Tetragonal YAlIn2N4 from first principles

This crystal was derived from YSc3N4 (P-43m; itself made from GaAl3N4 by substitution) by replacing 66.7% of the Sc by In in an ordered pattern, then replacing Sc by Al.

How was it computed?
Our DFT code relaxed the cell in r2SCAN, with our DFT code's soft PAW datasets, plane waves to 500 eV, Gaussian smearing of 0.02 eV. A copy was also relaxed with the hybrid HSE06 (VASP) and PBEsol (our DFT code).

Computing times, on virtual CPUs of a shared AMD EPYC server
Method | k-points | One run
r2SCAN (our DFT code) | 5×5×5 | 18 s on 1 CPU
PBEsol (our DFT code) | 5×5×5 | 16 s on 1 CPU
TM (VASP) | 5×5×5 | not given
RS-DDH (our DFT code) | 3×3×3 | 28 s on 1 CPU
HSE06 (VASP) | 3×3×3 | not given
One run is the wall time to compute the 8-atom cell from scratch, at fixed geometry with those k-points, plus any analysis of its bands, orbitals and charges, which differs between methods. One run of RS-DDH (our DFT code) leaves out the run for its permittivity. Semilocal runs correct the energies, forces and stresses of HSE06 (VASP) for a coarse k-mesh, and a single run's time leaves them out.

The HSE06 k-mesh is coarse, which can put its gap about 0.05 eV off.

Where are the atoms?
The crystal is tetragonal (P-42m). Its primitive cell in POSCAR format:
YAlIn2N4
1.0
4.803 0 0
0 4.9506 0
0 0 4.9506
N In Al Y
4 2 1 1
Direct
0.7675 0.7246 0.2754
0.7675 0.2754 0.7246
0.2325 0.7246 0.7246
0.2325 0.2754 0.2754
0.5 0.5 0
0.5 0 0.5
0 0.5 0.5
0 0 0

Y has 4 N at 2.23 Å; Al has 4 N at 1.93 Å; In has 4 N at 2.18 Å.

What does the calculation predict?
Property | Method and value
Band gap (eV) | r2SCAN gives 1.03, HSE06 gives 1.78, PBEsol gives 0.68
Formation energy (eV/atom) | r2SCAN gives −0.782, HSE06 gives −0.682, PBEsol gives −0.664
Volume per atom (Å³) | r2SCAN gives 14.71, HSE06 gives 14.62, PBEsol gives 14.59
Mean static permittivity | r2SCAN gives 11.3
Bulk modulus (GPa) | PBEsol gives 142
Harmonic-mean electron mass (m_e) | r2SCAN gives 0.195, HSE06 gives 0.212, PBEsol gives 0.178

In r2SCAN the gap is indirect; the valence edge is mainly N p.

What is known of its stability?
At 0 K, r2SCAN finds no imaginary vibration at the zone centre.